Be4Zn4S5Se3 (R3m)

This crystal was modelled from Mg4Zn4S5Se3 (R3m; itself made from ZnS by substitution) by replacing Mg by Be.

How was it computed?
The geometry is from r2SCAN (500 eV cutoff) under symmetry constraints. Single-point runs followed with the hybrid HSE06.

Computing times, on virtual CPUs of a shared AMD EPYC server
Method | k-points | One run
r2SCAN | 7×7×7 | 1.8 min on 2 CPUs
r2SCAN+D3(BJ) | 7×7×7 | 1.8 min on 1 CPU
HSE06 | 4×4×4 | 53 s on 4 CPUs
HISS | 4×4×4 | 61 s on 4 CPUs
One run is the wall time to compute the 16-atom cell from scratch, at fixed geometry with those k-points, plus any analysis of its bands, orbitals and charges, which differs between methods.

The formation energy's elemental references include the S8 molecule. For the thermal conductivity, force constants were fitted to randomly displaced supercells, with k-meshes of their own, for the phonons' Boltzmann equation with three-phonon, four-phonon and isotope scattering. The crystal is perfect, ordered and at its 0 K volume, and conduction and scattering by electrons are left out. With r2SCAN or PBEsol, half of about 90 measured crystals came within a fifth and nine in ten within a factor of 2, not counting the softest and most anharmonic, for which no value is given. A random alloy can conduct several times less than an ordered one, and tens of times less if its masses differ widely. A learned potential lacks long-range dipole forces, and is typically 10 to 25% from DFT.

Where are the atoms?
The crystal is trigonal (R3m). Its primitive cell in extended XYZ format, in Å:
16
Lattice="1.8516 3.2071 0 -1.8516 3.2071 0 0 -2.1381 24.3574" pbc="T T T"
Be 0 2.138 6.403
Be 0 0 9.138
Be 0 0 18.019
Be 0 2.138 12.128
S 0 4.276 12.75
S 0 0 7.029
S 0 0 15.93
S 0 4.276 0.864
S 0 4.276 22.048
Zn 0 4.276 3.166
Zn 0 0 0.01
Zn 0 4.276 15.077
Zn 0 2.138 21.193
Se 0 2.138 4.184
Se 0 2.138 9.897
Se 0 2.138 18.754

What does the calculation predict?
Property | Method and value
Band gap (eV) | r2SCAN gives 2.72, HSE06 gives 3.26
Formation energy (eV/atom) | r2SCAN gives −0.975
Volume per atom (Å³) | r2SCAN gives 18.08
Mean lattice thermal conductivity at 300 K (W/(m K)) | r2SCAN gives 17.7

In r2SCAN the gap is direct; the valence edge is mainly Se p; the conduction edge is mainly Zn s and S s.

What is known of its stability?
At 0 K, r2SCAN finds no imaginary vibration at the zone centre.